Relaxed structures: SrBi2O6

In SrBi2O6, every Bi atom was replaced by As or Sb. Each began in the structure of SrBi2O6, and the atoms and the lattice relaxed within its symmetry.

SrBi2O6 (P-31m), relaxed in MS2 (VASP):
{"group": "P-31m", "cell": {"a": 5.593, "c": 5.383}, "sites": [["Bi", "2d", "1/3", "2/3", 0.5], ["O", "6k", 0, 0.3703, 0.7181], ["Sr", "1a", 0, 0, 0]]}

SrAs2O6 (P-31m), relaxed in MS2 (VASP):
{"group": "P-31m", "cell": {"a": 4.898, "c": 5.474}, "sites": [["As", "2d", "1/3", "2/3", 0.5], ["O", "6k", 0, 0.3832, 0.6912], ["Sr", "1a", 0, 0, 0]]}

SrSb2O6 (P-31m), relaxed in PBEsol (GPAW):
{"group": "P-31m", "cell": {"a": 5.286, "c": 5.376}, "sites": [["O", "6k", 0, 0.3768, 0.7071], ["Sb", "2d", "1/3", "2/3", 0.5], ["Sr", "1a", 0, 0, 0]]}

SrSb2O6 (P-31m), relaxed in MS2 (VASP):
{"group": "P-31m", "cell": {"a": 5.295, "c": 5.419}, "sites": [["O", "6k", 0, 0.3773, 0.7054], ["Sb", "2d", "1/3", "2/3", 0.5], ["Sr", "1a", 0, 0, 0]]}

SrSb2O6 (P-31m), held on the lattice of SrBi2O6, relaxed in PBEsol (GPAW):
{"group": "P-31m", "cell": {"a": 5.568, "c": 5.346}, "sites": [["O", "6k", 0, 0.3826, 0.7042], ["Sb", "2d", "1/3", "2/3", 0.5], ["Sr", "1a", 0, 0, 0]]}

SrSb2O6 (P-31m), held on the lattice of SrBi2O6, relaxed in MS2 (VASP):
{"group": "P-31m", "cell": {"a": 5.593, "c": 5.383}, "sites": [["O", "6k", 0, 0.3837, 0.7022], ["Sb", "2d", "1/3", "2/3", 0.5], ["Sr", "1a", 0, 0, 0]]}
